Relaxed structures: La2RuAlO6

In La2RuAlO6, every Ru atom was replaced by Sc, Ni, Y or Bi. Each began in the structure of La2RuAlO6, and the atoms and the lattice relaxed within its symmetry.

La2YAlO6 (P4/mmm), unstable to distortion according to a learned potential, relaxed in PBEsol (VASP):
{"group": "P4/mmm", "cell": {"a": 4.095, "c": 7.872}, "sites": [["Al", "1a", 0, 0, 0], ["La", "2h", 0.5, 0.5, 0.2338], ["O", "2e", 0, 0.5, 0.5], ["O", "2f", 0, 0.5, 0], ["O", "2g", 0, 0, 0.2247], ["Y", "1b", 0, 0, 0.5]]}

La2YAlO6 (P4/mmm), held on the lattice of La2RuAlO6, relaxed in PBEsol (VASP):
{"group": "P4/mmm", "cell": {"a": 3.853, "c": 7.691}, "sites": [["Al", "1a", 0, 0, 0], ["La", "2h", 0.5, 0.5, 0.2366], ["O", "2e", 0, 0.5, 0.5], ["O", "2f", 0, 0.5, 0], ["O", "2g", 0, 0, 0.2264], ["Y", "1b", 0, 0, 0.5]]}
